Relaxed structures: Hf3ZrC3N

In Hf3ZrC3N, one C atom in 12 (site 3 of 3) was replaced by B, P or Cl. All runs used one cell of 32 atoms, in which the atoms and the lattice relaxed.

Hf3ZrC3N (R3m), relaxed in PBEsol (VASP):
{"group": "R3m", "cell": {"a": 3.253, "c": 31.795}, "sites": [["C", "3a", 0, 0, 0.2514], ["C", "3a", 0, 0, 0.5003], ["C", "3a", 0, 0, 0.7494], ["Hf", "3a", 0, 0, 0.1256], ["Hf", "3a", 0, 0, 0.6239], ["Hf", "3a", 0, 0, 0.8746], ["N", "3a", 0, 0, 0.9989], ["Zr", "3a", 0, 0, 0.3759]]}

B substituting for C (site 3 of 3) in Hf3ZrC3N (R3m), 1 in 12, relaxed in PBEsol (VASP):
{"group": "R3m", "cell": {"a": 6.52, "c": 31.871}, "sites": [["B", "3a", 0, 0, 0.2508], ["C", "3a", 0, 0, 0.5], ["C", "3a", 0, 0, 0.7495], ["C", "9b", 0.0002, 0.5001, 0.2513], ["C", "9b", 0.001, 0.5005, 0.4999], ["C", "9b", 0.1668, 0.3336, 0.0827], ["Hf", "3a", 0, 0, 0.1257], ["Hf", "3a", 0, 0, 0.6237], ["Hf", "3a", 0, 0, 0.8747], ["Hf", "9b", 0.0029, 0.5014, 0.6245], ["Hf", "9b", 0.1671, 0.3342, 0.4588], ["Hf", "9b", 0.1683, 0.3366, 0.2077], ["N", "3a", 0, 0, 0.9994], ["N", "9b", 0.1678, 0.3355, 0.3328], ["Zr", "3a", 0, 0, 0.3757], ["Zr", "9b", 0.0008, 0.5004, 0.3757]]}

P substituting for C (site 3 of 3) in Hf3ZrC3N (R3m), 1 in 12, relaxed in PBEsol (VASP):
{"group": "R3m", "cell": {"a": 6.563, "c": 32.054}, "sites": [["C", "3a", 0, 0, 0.2503], ["C", "3a", 0, 0, 0.5014], ["C", "9b", 0.0005, 0.5002, 0.2505], ["C", "9b", 0.0006, 0.5003, 0.7484], ["C", "9b", 0.1671, 0.3343, 0.8335], ["Hf", "3a", 0, 0, 0.1254], ["Hf", "3a", 0, 0, 0.3759], ["Hf", "3a", 0, 0, 0.8748], ["Hf", "9b", 0.0026, 0.5013, 0.8754], ["Hf", "9b", 0.0143, 0.5072, 0.128], ["Hf", "9b", 0.1749, 0.3498, 0.7065], ["N", "3a", 0, 0, 0], ["N", "9b", 0.0021, 0.5011, 0.0004], ["P", "3a", 0, 0, 0.7498], ["Zr", "3a", 0, 0, 0.624], ["Zr", "9b", 0.1677, 0.3355, 0.9568]]}

Cl substituting for C (site 3 of 3) in Hf3ZrC3N (R3m), 1 in 12, relaxed in PBEsol (VASP):
{"group": "R3m", "cell": {"a": 6.556, "c": 32.006}, "sites": [["C", "3a", 0, 0, 0.2501], ["C", "3a", 0, 0, 0.5014], ["C", "9b", 0.0013, 0.5007, 0.2503], ["C", "9b", 0.0017, 0.5008, 0.4996], ["C", "9b", 0.1667, 0.3335, 0.082], ["Cl", "3a", 0, 0, 0.7491], ["Hf", "3a", 0, 0, 0.125], ["Hf", "3a", 0, 0, 0.3761], ["Hf", "3a", 0, 0, 0.8745], ["Hf", "9b", 0.0031, 0.5016, 0.8758], ["Hf", "9b", 0.0198, 0.5099, 0.1286], ["Hf", "9b", 0.1792, 0.3585, 0.7053], ["N", "3a", 0, 0, 0.9994], ["N", "9b", 0.1675, 0.3349, 0.3346], ["Zr", "3a", 0, 0, 0.6241], ["Zr", "9b", 0.1671, 0.3342, 0.9572]]}
